Crystal record: Sr3CuRuO6 (C2/c)

This crystal was derived from Sr3CuIrO6 (C2/c) by replacing Ir by Ru.

VASP relaxed the cell in PBEsol, with PBE PAW potentials (O, Cu, Sr_sv, Ru_pv), a 520 eV cutoff, Gaussian smearing of 0.1 eV. That geometry also served for r2SCAN (VASP). A copy was also relaxed with the machine-learned potential PET-OMat-S.

Computing times, on virtual CPUs of a shared AMD EPYC server
Method | k-points | One run
PBEsol (VASP) | 5×5×5 | 12 min on 16 CPUs
r2SCAN (VASP) | 5×5×5 | 31 min on 16 CPUs
PET-OMat-S | n/a | under 1 s on 1 CPU
One run is the wall time to compute the 22-atom cell from scratch, at fixed geometry with those k-points, plus any analysis of its bands, orbitals and charges, which differs between methods.

PBEsol often misses the gap of magnetic compounds like this one. The density of states is a broadened average over interpolated bands, and can be 20% or more from the value at the Fermi level itself. The spins were started parallel, and another order may lie lower.

data_Sr3CuRuO6
_symmetry_space_group_name_H-M 'C2/c'
_symmetry_Int_Tables_number 15
_cell_length_a 9.25
_cell_length_b 9.633
_cell_length_c 6.661
_cell_angle_alpha 90
_cell_angle_beta 92.03
_cell_angle_gamma 90
loop_
_atom_site_label
_atom_site_fract_x
_atom_site_fract_y
_atom_site_fract_z
O1 0.0614 0.657 0.0406
O2 0.1439 0.0793 0.4261
O3 0.2226 0.317 0.2188
Cu1 0 0.3004 0.25
Sr1 0 0.1039 0.75
Sr2 0.3177 0.0733 0.1175
Ru1 0.25 0.75 0

At 0 K, PET-OMat-S finds no imaginary vibration at the zone centre.

Formation energy (eV/atom): PBEsol gives −2.056
Spin moment per atom (μB): PBEsol gives 0.17, r2SCAN gives 0.23
Volume per atom (Å³): PBEsol gives 13.48, PET-OMat-S gives 14.10
Bulk modulus (GPa): PET-OMat-S gives 98
Density of states within 0.4 eV of E_F (states/eV per atom): PBEsol gives 0.40, r2SCAN gives 0.35

It has no band gap in PBEsol, and the states at the Fermi level are mainly Ru d, Cu d and O p. PBEsol+DMFT in the program w2dynamics has no result, as it moved more charge than its fixed density allows.